Relaxed structures from a DFT study of N on O's site in TiO2 (I41/amd)

They can include metastable forms and reference structures, such as a clean host or a free molecule. Learned potentials proposed many of the starting structures, and made any amorphous part.

A periodic cell (NO95Ti48, charge +5), relaxed in r2SCAN:
144
Lattice="0 -7.5551 9.58 0 7.5551 9.58 -11.3326 -7.5551 0" pbc="T T T"
O -3.693 -2.81 0.789
N -10.163 -6.71 1.118
Ti -7.323 -4.734 1.14
O -9.599 -5.599 1.24
O -5.6 -4.593 1.585
O -1.902 -0.82 1.577
O -7.703 -4.719 3.018
O -11.199 -8.517 3.071
O -3.785 -4.721 3.2
O -3.751 -0.936 3.186
Ti -5.63 -4.701 3.61
Ti -1.908 -0.924 3.623
Ti -9.418 -8.505 3.818
Ti -9.426 -4.696 3.819
O -5.77 -6.597 3.959
O -5.715 -2.832 3.994
O -1.835 -2.81 3.982
O -1.768 0.958 3.983
O -9.454 -6.6 4.08
O -5.688 -4.709 5.553
O -1.911 -4.707 5.571
O -5.645 -0.938 5.568
O -1.879 -0.932 5.562
O -1.881 2.845 5.566
O -9.43 -8.508 5.666
O -9.435 -4.69 5.672
Ti -5.602 0.955 5.95
Ti -9.434 -10.463 6.042
Ti -5.714 -6.597 5.971
Ti -5.668 -2.811 5.995
Ti -1.913 -2.837 5.983
Ti -9.425 -2.734 6.04
Ti -1.874 0.956 5.989
Ti -9.43 -6.6 6.08
O -11.322 -6.599 6.414
O -7.566 -6.598 6.417
O -3.826 -6.592 6.359
O -7.555 -2.814 6.413
O -3.779 -2.816 6.388
O -0.007 -2.82 6.41
O -3.742 0.955 6.372
O -0.004 4.75 6.413
O -1.929 -6.614 7.923
O -5.626 0.954 7.933
O -9.47 -10.459 8.002
O -9.443 -6.602 8.024
O -5.681 -6.601 7.961
O -1.886 -2.879 7.98
O -5.666 -2.816 7.987
O -9.46 -2.745 8.006
O -1.882 0.964 7.971
O -1.886 4.77 7.977
Ti -0.022 -2.765 8.337
Ti -7.494 0.949 8.328
Ti -0.012 4.713 8.335
Ti -7.562 -10.386 8.391
Ti -7.535 -6.605 8.43
Ti -3.808 -6.602 8.38
Ti -7.554 -2.823 8.394
Ti -3.786 -2.828 8.388
Ti -3.769 0.956 8.389
Ti -0.015 0.973 8.36
O -7.557 -8.505 8.805
O -3.811 -8.486 8.786
O -11.331 -4.689 8.791
O -7.555 -4.701 8.808
O -3.805 -4.719 8.787
O -7.535 -0.925 8.767
O -3.742 -0.935 8.793
O -0.011 -0.949 8.782
O -3.755 2.846 8.796
O -0.058 -4.879 8.925
O -0.06 6.74 8.891
O -7.254 0.954 10.31
O -7.694 -10.423 10.38
O -11.274 -10.342 10.394
O -7.522 -6.603 10.393
O -3.843 -6.601 10.366
O -11.292 -2.852 10.405
O -7.681 -2.782 10.385
O -3.712 -2.835 10.364
O -3.778 0.953 10.38
O -0.016 0.956 10.36
Ti -7.327 -0.921 10.728
Ti -7.57 -8.513 10.775
Ti -3.853 -8.485 10.756
Ti -11.302 -8.42 10.814
Ti -11.303 -4.772 10.809
Ti -7.571 -4.699 10.777
Ti -3.855 -4.711 10.75
Ti -0.182 -4.501 10.772
Ti -3.683 -0.934 10.757
O -9.493 -0.223 10.821
Ti -3.681 2.857 10.754
Ti -0.183 6.425 10.773
O -5.678 -8.569 11.181
O -9.443 -8.454 11.192
O -1.906 -4.807 11.165
O -9.444 -4.745 11.194
O -5.679 -4.641 11.183
O -5.597 -1.042 11.173
O -1.859 -0.954 11.193
O -1.859 2.849 11.194
O -11.177 -12.227 12.641
O -7.678 -0.937 12.627
O -11.318 -8.459 12.77
O -7.55 -8.487 12.768
O -11.321 -4.735 12.773
O -7.553 -4.703 12.772
O -3.755 -4.705 12.773
O -3.78 -0.921 12.781
Ti -9.422 -8.476 13.181
Ti -5.675 -8.493 13.182
Ti -9.432 -4.721 13.181
Ti -5.688 -4.697 13.186
Ti -1.928 -4.716 13.198
Ti -5.63 -0.941 13.194
Ti -1.874 -0.945 13.189
Ti -1.872 2.846 13.189
O -9.43 -10.357 13.626
O -9.408 -6.597 13.588
O -5.647 -6.597 13.553
O -9.446 -2.836 13.618
O -5.706 -2.81 13.58
O -1.828 -2.838 13.562
O -1.898 0.953 13.56
O -5.686 -0.93 15.138
O -9.442 -8.467 15.182
O -9.442 -4.728 15.182
O -5.65 -4.704 15.15
O -1.913 -0.942 15.151
Ti -1.998 0.952 15.52
Ti -9.358 -6.599 15.563
Ti -5.673 -2.83 15.58
Ti -1.914 -2.816 15.571
O -7.513 -6.598 15.938
O -0.013 0.96 15.885
O -7.561 -2.826 15.992
O -3.783 -2.822 15.973
O -9.431 -6.616 17.536
O -5.673 -2.838 17.571
Ti -0.031 0.947 17.702
Ti -3.787 -2.815 17.966
O -7.556 -4.728 18.343

A periodic cell (NO47Ti24, charge +5), relaxed in r2SCAN:
72
Lattice="0 0 9.58 -7.5551 7.5551 0 -9.4438 -1.8888 4.79" pbc="T T T"
Ti -3.885 2.824 1.171
Ti -7.511 6.389 1.312
O -5.724 2.804 1.621
O -9.361 6.841 1.595
O -7.597 2.742 3.174
O -3.802 2.775 3.182
O -7.513 6.428 3.228
O -11.274 6.631 3.169
Ti -5.557 -1.025 3.6
Ti -5.695 2.706 3.595
Ti -9.489 2.953 3.551
Ti -9.396 6.692 3.566
O -5.663 0.89 3.994
O -1.72 0.999 3.958
O -5.591 4.598 4.044
O -13.148 4.695 3.987
O -9.477 4.744 3.951
O -9.514 0.781 4.166
O -9.483 6.674 5.541
O -5.633 -0.997 5.578
O -13.168 2.786 5.563
O -5.878 2.764 5.638
O -9.35 2.939 5.563
Ti -5.502 0.869 5.949
Ti -1.864 1.017 5.917
Ti -9.694 1.251 5.983
Ti -5.691 4.615 6.035
Ti -13.164 4.661 5.97
Ti -9.459 4.868 5.996
O -7.865 0.212 6.206
O -3.767 0.978 6.322
O -11.404 0.89 6.364
O -15.053 4.493 6.356
O -11.299 4.673 6.406
O -7.551 4.896 6.414
N -8.255 -0.868 6.799
O -5.779 0.931 7.842
O -1.937 0.939 7.924
O -9.422 1.187 7.886
O -7.787 -0.941 7.961
O -13.22 4.802 7.969
O -5.686 4.82 7.984
O -9.427 4.856 7.976
Ti -3.807 0.948 8.385
Ti -11.4 1.01 8.395
Ti -7.565 1.224 8.421
Ti -15.029 4.443 8.363
Ti -11.325 4.765 8.39
Ti -7.565 4.899 8.362
O -3.899 2.821 8.751
O -11.393 2.878 8.781
O -7.512 2.969 8.759
O -11.372 6.639 8.777
O -7.533 6.802 9.003
O -7.554 0.842 10.195
O -15.088 4.84 10.214
O -11.386 0.977 10.336
O -3.816 0.957 10.322
O -7.666 4.671 10.409
O -11.239 4.755 10.388
Ti -7.61 2.796 10.832
Ti -11.382 2.883 10.761
Ti -11.25 6.644 10.763
Ti -7.436 -1.003 10.935
O -9.432 -0.877 11.149
O -5.606 -0.923 11.175
O -13.255 2.84 11.169
O -9.462 2.764 11.172
O -7.527 -1.013 12.757
O -11.341 2.769 12.756
Ti -9.519 -0.91 13
Ti -13.222 2.804 13.168

A periodic cell (NO95Ti48, charge +5), relaxed in r2SCAN:
144
Lattice="0 -7.5551 9.58 0 7.5551 9.58 -11.3326 -7.5551 0" pbc="T T T"
O -3.662 -2.82 0.8
Ti -7.334 -4.75 1.143
O -9.72 -5.441 1.36
O -5.609 -4.665 1.56
O -1.837 -0.759 1.6
N -10.127 -6.509 1.955
O -9.639 -6.602 3.12
O -7.655 -4.703 3.053
O -11.304 -8.646 3.201
O -3.784 -4.708 3.189
O -3.749 -0.93 3.179
Ti -9.39 -8.743 3.538
Ti -5.627 -4.702 3.617
Ti -5.647 -0.939 3.587
Ti -1.878 -0.912 3.596
Ti -9.422 -4.496 3.698
O -5.719 -6.589 3.978
O -5.704 -2.827 3.988
O -1.911 -2.819 3.994
O -1.756 0.972 3.994
O -9.439 -8.364 5.416
O -9.437 -4.878 5.449
O -5.671 -4.71 5.55
O -1.853 -4.701 5.585
O -5.673 -0.946 5.58
O -1.907 -0.916 5.575
O -1.905 2.852 5.574
Ti -9.425 -10.429 6.03
Ti -5.685 -6.605 5.964
Ti -5.667 -2.814 5.984
Ti -1.923 -2.815 5.963
Ti -5.618 0.946 5.965
Ti -1.897 0.95 5.978
Ti -9.425 -2.71 6.073
Ti -9.42 -6.673 6.222
O -11.323 -10.273 6.377
O -7.548 -6.602 6.418
O -3.802 -6.568 6.372
O -11.323 -2.879 6.406
O -7.571 -2.905 6.396
O -3.78 -2.823 6.387
O -3.767 0.965 6.386
O -0.002 0.981 6.421
O -1.92 -6.643 7.948
O -9.467 -10.47 7.976
O -9.443 -6.695 8.044
O -5.663 -6.618 7.975
O -1.879 -2.891 7.973
O -5.666 -2.839 7.971
O -9.455 -2.737 8.001
O -5.653 0.935 7.971
O -1.902 0.964 7.983
O -1.874 4.813 7.98
Ti -0.026 -2.724 8.307
Ti -7.555 -10.402 8.391
Ti -7.475 -6.637 8.444
Ti -3.781 -6.612 8.395
Ti -7.526 -2.865 8.396
Ti -3.777 -2.832 8.388
Ti -7.526 0.917 8.379
Ti -3.809 0.943 8.401
Ti -0.087 0.987 8.364
Ti -0.029 4.714 8.356
O -7.54 -8.537 8.817
O -3.803 -8.496 8.794
O -11.3 -4.689 8.773
O -7.605 -4.748 8.787
O -3.796 -4.723 8.793
O -7.534 -0.958 8.776
O -3.752 -0.948 8.785
O -0.031 -0.932 8.764
O -3.743 2.844 8.793
O -0.088 -4.879 8.936
O -11.31 -0.764 8.977
O -7.724 -10.447 10.396
O -11.287 -10.303 10.359
O -7.502 -6.635 10.39
O -3.84 -6.61 10.366
O -7.491 -2.868 10.359
O -3.742 -2.838 10.369
O -7.513 0.919 10.374
O -3.795 0.945 10.369
O -0.005 0.964 10.356
O -0.112 4.672 10.377
Ti -7.496 -0.98 10.744
Ti -3.673 2.839 10.749
Ti -7.534 -8.545 10.79
Ti -3.763 -8.489 10.776
Ti -11.31 -4.767 10.814
Ti -7.546 -4.741 10.776
Ti -3.865 -4.723 10.757
Ti -0.243 -4.446 10.759
Ti -3.768 -0.946 10.769
Ti -0.006 -0.851 10.825
Ti -0.007 6.396 10.84
O -9.408 -1.152 11.123
O -5.657 -8.591 11.179
O -9.442 -8.442 11.2
O -1.937 -4.823 11.168
O -9.439 -4.723 11.189
O -5.675 -4.71 11.201
O -5.648 -0.994 11.186
O -1.878 -0.936 11.186
O -1.861 2.777 11.204
O -11.27 -12.074 12.671
O -7.565 -0.869 12.748
O -11.322 -8.457 12.769
O -7.544 -8.462 12.769
O -7.549 -4.768 12.767
O -11.315 -4.708 12.772
O -3.763 -4.697 12.782
O -3.775 -0.92 12.77
Ti -9.42 -8.414 13.142
Ti -9.422 -4.785 13.157
Ti -5.673 -4.705 13.208
Ti -1.926 -4.692 13.225
Ti -5.647 -0.932 13.174
Ti -1.901 -0.929 13.177
Ti -1.884 2.853 13.199
O -9.4 -10.298 13.609
O -9.432 -6.601 13.618
O -5.625 -6.606 13.58
O -9.352 -2.912 13.595
O -5.705 -2.817 13.586
O -1.881 -2.81 13.577
O -1.908 0.96 13.576
O -9.438 -8.479 15.212
O -9.449 -4.702 15.199
O -5.69 -4.705 15.171
O -5.643 -0.927 15.156
O -1.884 -0.932 15.162
Ti -1.974 0.958 15.533
Ti -9.358 -6.581 15.616
Ti -5.663 -2.813 15.573
Ti -1.911 -2.798 15.569
O -0.002 0.954 15.921
O -7.529 -6.611 15.967
O -3.779 -2.83 15.982
O -7.571 -2.746 15.988
O -9.429 -6.581 17.55
O -5.673 -2.851 17.573
Ti -0.031 0.95 17.748
Ti -3.792 -2.816 17.976
O -7.511 -4.742 18.355

A periodic cell (NO47Ti24, charge +5), relaxed in r2SCAN:
72
Lattice="0 0 9.58 -7.5551 7.5551 0 -9.4438 -1.8888 4.79" pbc="T T T"
Ti -3.891 2.872 1.189
Ti -7.494 6.359 1.26
O -5.734 2.834 1.636
O -9.365 6.803 1.552
O -11.292 6.68 3.113
O -3.907 2.579 3.232
O -7.651 2.652 3.179
O -7.53 6.464 3.179
Ti -5.624 -0.977 3.547
Ti -9.427 6.723 3.486
Ti -5.814 2.759 3.634
Ti -9.475 3.011 3.585
O -9.463 4.792 3.911
O -5.781 0.867 4.005
O -1.691 0.963 3.969
O -13.103 4.696 3.953
O -5.645 4.651 3.971
O -9.081 0.367 4.597
O -5.544 -0.999 5.55
O -13.392 2.831 5.536
O -9.278 2.897 5.502
O -9.614 6.68 5.535
O -5.817 2.775 5.607
N -8.65 -0.178 5.671
Ti -13.185 4.689 5.934
Ti -9.351 4.919 5.89
Ti -5.542 0.88 5.954
Ti -1.872 0.998 6.011
Ti -5.625 4.669 5.952
O -7.779 0.509 6.252
O -15.1 4.767 6.347
O -3.777 0.994 6.353
O -11.275 4.415 6.399
O -7.544 4.912 6.39
O -11.47 1.308 6.536
Ti -10.183 2.547 7.054
O -9.445 4.354 7.848
O -5.757 0.883 7.867
O -1.855 1.076 7.94
O -5.676 4.719 7.948
O -13.199 4.788 7.935
O -9.439 1.227 8.076
Ti -3.822 1.012 8.37
Ti -15.084 4.65 8.354
Ti -7.498 4.609 8.355
Ti -11.399 4.824 8.406
Ti -11.611 0.829 8.466
Ti -7.617 0.838 8.458
O -7.643 -1.005 8.749
O -11.384 2.823 8.728
O -11.199 6.647 8.711
O -7.442 2.794 8.785
O -3.843 2.834 8.784
O -7.644 6.593 8.875
O -3.792 0.973 10.321
O -14.991 4.662 10.31
O -11.296 4.744 10.337
O -11.392 0.948 10.371
O -7.607 0.86 10.35
O -7.581 4.637 10.384
Ti -7.436 -1.073 10.737
Ti -11.269 6.67 10.736
Ti -7.583 2.71 10.773
Ti -11.319 2.858 10.764
O -9.434 -1.129 11.1
O -5.612 -0.929 11.116
O -13.207 2.817 11.174
O -9.463 2.859 11.161
O -7.53 -1.105 12.691
O -11.298 2.684 12.774
Ti -9.43 -1.199 12.941
Ti -13.218 2.833 13.143

A periodic cell (NO47Ti24, charge +5), relaxed in HSE06:
72
Lattice="0 0 9.58 -7.5551 7.5551 0 -9.4438 -1.8888 4.79" pbc="T T T"
N -1.16 0.955 1.013
Ti -4.008 2.837 1.168
Ti -7.331 6.324 1.189
O -1.712 -0.127 1.257
O -5.722 2.914 1.606
O -3.632 2.856 3.032
O -11.166 6.613 3.03
O -7.674 6.557 3.044
O -7.536 2.747 3.203
Ti -5.665 -0.977 3.618
Ti -5.686 2.831 3.624
Ti -9.447 2.886 3.597
Ti -9.422 6.637 3.778
O -5.554 0.93 3.982
O -13.134 4.716 4.024
O -5.637 4.707 4.001
O -9.376 0.823 4.148
O -1.859 0.965 4.088
O -9.415 4.701 4.051
O -5.636 -0.96 5.543
O -13.106 2.804 5.585
O -5.651 2.824 5.551
O -9.475 2.881 5.634
O -9.428 6.622 5.627
Ti -5.606 0.914 5.933
Ti -9.258 1.174 5.996
Ti -13.099 4.684 5.981
Ti -5.624 4.7 5.998
O -11.187 0.126 6.054
Ti -1.942 0.995 6.053
Ti -9.401 4.775 6.064
O -7.533 0.87 6.363
O -3.785 0.945 6.398
O -15.038 4.681 6.387
O -7.525 4.694 6.431
O -11.289 4.742 6.45
O -5.709 0.924 7.935
O -9.573 0.989 7.857
O -1.897 0.95 7.98
O -13.209 4.74 7.996
O -5.646 4.721 7.985
O -9.398 4.79 7.997
Ti -7.526 0.891 8.377
Ti -3.834 0.963 8.377
Ti -7.508 4.625 8.353
Ti -15.028 4.686 8.383
Ti -11.287 4.766 8.418
Ti -11.345 0.985 8.606
O -7.628 -0.968 8.769
O -7.584 2.803 8.785
O -3.779 2.833 8.784
O -11.323 6.635 8.797
O -11.319 2.888 8.872
O -7.446 6.751 8.949
O -7.536 0.899 10.329
O -4.038 0.961 10.315
O -15.147 4.701 10.331
O -11.361 0.978 10.437
O -7.609 4.634 10.377
O -11.179 4.792 10.41
Ti -7.569 -1.015 10.74
Ti -11.528 6.671 10.748
Ti -7.626 2.7 10.796
Ti -11.343 2.968 10.818
O -5.693 -1.039 11.16
O -9.433 -0.932 11.191
O -9.433 2.805 11.243
O -13.2 2.909 11.209
O -7.496 -0.946 12.736
O -11.297 2.806 12.789
Ti -9.41 -0.939 13.02
Ti -13.189 2.823 13.185

A periodic cell (NO47Ti24, charge +4, net moment 1 μB), relaxed in HSE06:
72
Lattice="0 0 9.58 -7.5551 7.5551 0 -9.4438 -1.8888 4.79" pbc="T T T"
Ti -3.873 2.858 1.187
Ti -7.685 6.418 1.216
O -5.704 2.821 1.642
O -9.434 6.738 1.571
O -7.489 6.519 3.13
O -11.285 6.605 3.126
O -7.597 2.754 3.191
O -3.789 2.81 3.185
Ti -5.602 -0.956 3.57
Ti -5.709 2.794 3.609
Ti -9.485 2.9 3.569
Ti -9.452 6.657 3.59
O -5.659 0.922 3.992
O -1.815 0.957 3.995
O -13.203 4.721 3.98
O -9.436 4.725 4.011
O -9.527 0.821 4.15
O -5.671 4.674 4.055
O -5.43 -0.959 5.515
O -9.474 6.644 5.549
O -5.827 2.768 5.604
O -13.347 2.861 5.578
O -9.381 2.884 5.609
N -8.306 -0.975 5.776
Ti -13.056 4.734 5.95
Ti -5.515 0.877 5.956
Ti -1.87 0.998 5.984
Ti -9.616 1.182 6.003
Ti -5.662 4.602 6.005
Ti -9.4 4.832 6.005
O -7.749 0.164 6.174
O -15.255 5.453 6.171
O -11.378 0.943 6.383
O -3.769 1.021 6.372
O -11.311 4.658 6.387
O -7.572 4.768 6.444
O -5.821 0.96 7.832
O -13.348 4.685 7.842
O -9.393 1.03 7.904
O -1.932 0.939 7.952
O -5.704 4.736 7.983
O -9.477 4.779 7.981
Ti -11.398 0.967 8.393
Ti -3.777 0.976 8.389
Ti -11.345 4.716 8.398
Ti -7.563 4.687 8.377
Ti -7.598 0.904 8.515
Ti -15.121 4.702 8.546
O -11.375 2.844 8.796
O -3.836 2.842 8.805
O -7.587 2.86 8.829
O -11.425 6.622 8.761
O -7.594 -0.962 8.86
O -7.616 6.709 8.918
O -11.316 0.956 10.343
O -3.818 0.958 10.323
O -11.342 4.731 10.338
O -7.578 0.932 10.377
O -15.099 4.695 10.393
O -7.52 4.696 10.424
Ti -11.357 6.638 10.717
Ti -7.491 -0.993 10.818
Ti -11.368 2.85 10.785
Ti -7.587 2.782 10.824
O -9.441 -0.941 11.217
O -5.644 -0.929 11.165
O -13.248 2.782 11.197
O -9.468 2.863 11.217
O -7.518 -0.967 12.736
O -11.35 2.81 12.765
Ti -9.413 -0.947 13.067
Ti -13.259 2.847 13.177

A periodic cell (NO47Ti24, charge +3, net moment 2 μB), relaxed in HSE06:
72
Lattice="0 0 9.58 -7.5551 7.5551 0 -9.4438 -1.8888 4.79" pbc="T T T"
Ti -3.908 2.849 1.174
Ti -7.5 6.438 1.248
O -5.715 2.854 1.634
O -9.386 6.754 1.59
O -11.296 6.609 3.139
O -7.59 2.777 3.186
O -3.799 2.829 3.19
O -7.53 6.569 3.19
Ti -5.619 -0.979 3.577
Ti -5.718 2.808 3.624
Ti -9.474 2.911 3.555
Ti -9.416 6.656 3.56
O -5.634 0.92 3.989
O -1.824 0.981 4
O -13.22 4.71 3.996
O -9.446 4.745 3.996
O -5.667 4.688 4.042
O -9.559 0.899 4.097
O -5.561 -0.978 5.547
O -9.465 6.662 5.55
O -13.214 2.819 5.555
O -5.807 2.775 5.589
O -9.406 2.918 5.588
N -8.709 -0.75 5.806
Ti -5.461 0.891 5.93
Ti -1.84 0.99 5.957
Ti -9.717 1.219 5.989
Ti -13.19 4.696 5.985
Ti -5.691 4.663 6.003
Ti -9.456 4.849 6.004
O -7.847 0.086 6.11
O -11.419 0.94 6.386
O -3.748 0.993 6.371
O -15.073 4.653 6.42
O -11.315 4.701 6.415
O -7.572 4.776 6.431
O -5.857 0.938 7.779
O -9.388 1.06 7.868
O -1.918 0.957 7.954
O -13.21 4.719 7.972
O -9.44 4.807 7.979
O -5.696 4.753 7.979
Ti -11.42 0.982 8.419
Ti -3.753 0.958 8.398
Ti -15.071 4.678 8.402
Ti -11.334 4.744 8.389
Ti -7.57 4.723 8.369
Ti -7.603 0.917 8.532
O -7.574 -0.97 8.83
O -3.875 2.824 8.783
O -11.337 2.85 8.801
O -7.572 2.863 8.825
O -11.373 6.642 8.779
O -7.568 6.741 8.933
O -11.333 0.964 10.349
O -3.821 0.962 10.332
O -7.566 0.933 10.364
O -15.09 4.689 10.383
O -11.298 4.748 10.366
O -7.583 4.707 10.4
Ti -7.452 -1.051 10.782
Ti -7.598 2.808 10.797
Ti -11.373 2.876 10.78
Ti -11.277 6.635 10.763
O -5.636 -0.955 11.174
O -9.431 -0.936 11.205
O -13.245 2.794 11.186
O -9.461 2.846 11.205
O -7.532 -0.942 12.737
O -11.35 2.835 12.753
Ti -9.417 -0.913 13.049
Ti -13.246 2.838 13.163

A periodic cell (NO47Ti24, charge +2, net moment 1 μB), relaxed in HSE06:
72
Lattice="0 0 9.58 -7.5551 7.5551 0 -9.4438 -1.8888 4.79" pbc="T T T"
Ti -3.807 2.845 1.209
Ti -7.546 6.38 1.202
O -5.688 2.818 1.641
O -9.402 6.72 1.572
O -11.312 6.639 3.149
O -7.605 2.727 3.21
O -3.814 2.82 3.201
O -7.551 6.607 3.16
Ti -9.43 6.756 3.544
Ti -5.635 -0.953 3.58
Ti -5.703 2.811 3.612
Ti -9.455 3.109 3.558
O -9.431 4.818 3.924
O -5.686 0.923 4.016
O -1.888 0.998 3.995
O -13.164 4.719 4.004
O -5.705 4.701 3.995
O -9.427 0.457 4.339
N -9.452 -0.499 5.302
O -9.454 2.917 5.474
O -9.47 6.633 5.533
O -5.695 -0.943 5.563
O -13.276 2.838 5.573
O -5.666 2.827 5.575
Ti -5.673 0.926 5.985
Ti -1.941 0.987 5.978
Ti -13.232 4.726 5.972
Ti -5.638 4.697 5.981
Ti -9.47 4.823 6.028
Ti -9.465 1.217 6.267
O -3.795 0.957 6.389
O -7.552 4.727 6.416
O -15.141 4.765 6.367
O -11.339 4.752 6.398
O -7.558 1.004 6.472
O -11.354 1.052 6.472
O -1.877 0.887 7.91
O -13.234 4.703 7.942
O -9.45 4.69 7.941
O -5.64 0.928 7.985
O -5.661 4.69 7.965
O -9.452 1.04 8.092
Ti -7.531 4.6 8.332
Ti -7.485 0.894 8.404
Ti -11.427 1.013 8.43
Ti -3.762 0.965 8.388
Ti -15.117 4.687 8.363
Ti -11.362 4.75 8.384
O -7.53 -0.962 8.777
O -7.514 2.806 8.838
O -3.745 2.835 8.806
O -11.382 2.866 8.827
O -7.554 6.504 8.842
O -11.324 6.617 8.792
O -15.078 4.691 10.329
O -7.552 0.897 10.383
O -11.361 0.963 10.389
O -3.767 0.968 10.354
O -11.302 4.747 10.37
O -7.569 4.653 10.429
Ti -7.481 -1.009 10.74
Ti -7.566 2.708 10.818
Ti -11.331 2.866 10.791
Ti -11.308 6.631 10.758
O -9.435 -1.019 11.09
O -5.639 -0.934 11.174
O -13.212 2.859 11.214
O -9.448 2.855 11.186
O -7.54 -1.057 12.701
O -11.3 2.791 12.781
Ti -9.418 -1.237 12.938
Ti -13.211 2.83 13.183

A periodic cell (NO47Ti24, charge +1), relaxed in HSE06:
72
Lattice="0 0 9.58 -7.5551 7.5551 0 -9.4438 -1.8888 4.79" pbc="T T T"
Ti -3.828 2.87 1.2
Ti -7.378 6.496 1.179
O -1.541 -0.166 1.356
O -5.696 2.887 1.628
O -11.13 6.611 3.004
O -7.559 2.773 3.194
O -3.799 2.807 3.189
O -7.542 6.471 3.158
Ti -5.668 -0.958 3.579
Ti -9.427 2.793 3.647
Ti -5.679 2.819 3.608
Ti -9.345 6.655 3.708
O -5.63 0.915 3.987
O -1.848 0.976 4.041
O -13.128 4.729 3.99
O -9.414 4.679 4.017
O -5.62 4.704 4.025
O -9.365 0.821 4.11
O -5.611 -0.954 5.534
O -9.434 6.617 5.544
O -9.476 2.8 5.591
O -5.714 2.805 5.577
O -13.267 2.86 5.56
N -9.997 -1.122 5.675
Ti -9.56 0.843 6.029
Ti -5.727 0.917 5.978
Ti -1.943 1.007 5.996
Ti -9.418 4.649 5.966
Ti -13.14 4.725 5.987
Ti -5.645 4.7 5.995
O -7.61 0.793 6.394
O -11.396 1.033 6.44
O -3.8 0.966 6.388
O -11.304 4.723 6.415
O -7.548 4.701 6.398
O -15.046 4.817 6.411
O -5.698 0.942 7.932
O -1.918 0.909 7.949
O -9.479 0.951 7.988
O -13.192 4.715 7.978
O -9.422 4.725 7.959
O -5.644 4.664 7.953
Ti -7.595 0.907 8.364
Ti -11.376 0.987 8.417
Ti -3.82 0.983 8.355
Ti -15.06 4.707 8.417
Ti -7.549 4.666 8.364
Ti -11.29 4.751 8.405
O -7.592 -0.97 8.811
O -7.545 2.794 8.797
O -3.751 2.847 8.793
O -11.338 2.864 8.837
O -11.347 6.64 8.775
O -7.401 6.56 8.778
O -3.9 0.995 10.332
O -7.558 0.911 10.363
O -11.364 0.971 10.388
O -15.122 4.711 10.368
O -7.664 4.676 10.353
O -11.188 4.782 10.376
Ti -11.458 6.694 10.727
Ti -7.631 -0.959 10.8
Ti -7.576 2.778 10.786
Ti -11.293 2.885 10.803
O -5.652 -0.956 11.165
O -9.463 -0.95 11.223
O -9.437 2.775 11.224
O -13.197 2.894 11.194
O -7.51 -0.982 12.756
O -11.305 2.784 12.777
Ti -9.512 -1.029 13.188
Ti -13.204 2.838 13.157

A periodic cell (NO47Ti24, net moment 1 μB), relaxed in HSE06:
72
Lattice="0 0 9.58 -7.5551 7.5551 0 -9.4438 -1.8888 4.79" pbc="T T T"
Ti -3.786 2.832 1.194
Ti -7.557 6.562 1.223
O -5.668 2.828 1.614
O -9.443 6.651 1.609
O -7.553 2.834 3.165
O -3.773 2.83 3.168
O -7.553 6.536 3.195
O -11.331 6.609 3.165
Ti -5.663 -0.948 3.585
Ti -9.445 2.837 3.586
Ti -5.665 2.83 3.589
Ti -9.441 6.612 3.593
O -5.658 0.94 4.005
O -1.865 0.95 4.006
O -9.439 0.957 4.013
O -13.218 4.717 4.005
O -9.457 4.734 3.995
O -5.643 4.71 4.01
O -5.663 -0.944 5.563
O -13.227 2.836 5.569
O -5.685 2.827 5.569
O -9.452 2.878 5.555
O -9.457 6.625 5.562
N -9.452 -0.942 5.668
Ti -5.661 0.937 5.983
Ti -9.445 0.999 6.011
Ti -1.876 0.953 5.984
Ti -13.219 4.726 5.983
Ti -9.447 4.739 5.982
Ti -5.668 4.717 5.983
O -11.333 0.924 6.401
O -7.565 0.912 6.398
O -3.779 0.952 6.405
O -11.34 4.738 6.405
O -7.559 4.736 6.396
O -15.118 4.75 6.399
O -5.664 0.937 7.956
O -1.877 0.94 7.969
O -9.443 1.011 7.986
O -13.223 4.714 7.957
O -9.443 4.709 7.956
O -5.663 4.71 7.956
Ti -11.331 0.944 8.387
Ti -7.557 0.939 8.384
Ti -3.78 0.944 8.375
Ti -15.112 4.717 8.387
Ti -11.333 4.722 8.379
Ti -7.554 4.712 8.375
O -7.57 -0.956 8.796
O -11.348 2.839 8.799
O -7.532 2.816 8.784
O -3.771 2.831 8.797
O -11.332 6.611 8.795
O -7.55 6.589 8.803
O -7.566 4.683 10.345
O -7.555 0.934 10.353
O -3.795 0.948 10.353
O -11.346 0.951 10.357
O -15.111 4.72 10.356
O -11.327 4.731 10.359
Ti -7.571 -0.95 10.776
Ti -11.336 2.839 10.773
Ti -7.56 2.819 10.771
Ti -11.344 6.618 10.772
O -9.448 -0.94 11.172
O -5.673 -0.944 11.196
O -13.225 2.838 11.192
O -9.449 2.828 11.187
O -11.333 2.832 12.747
O -7.562 -0.952 12.757
Ti -9.445 -0.949 13.188
Ti -13.222 2.831 13.166
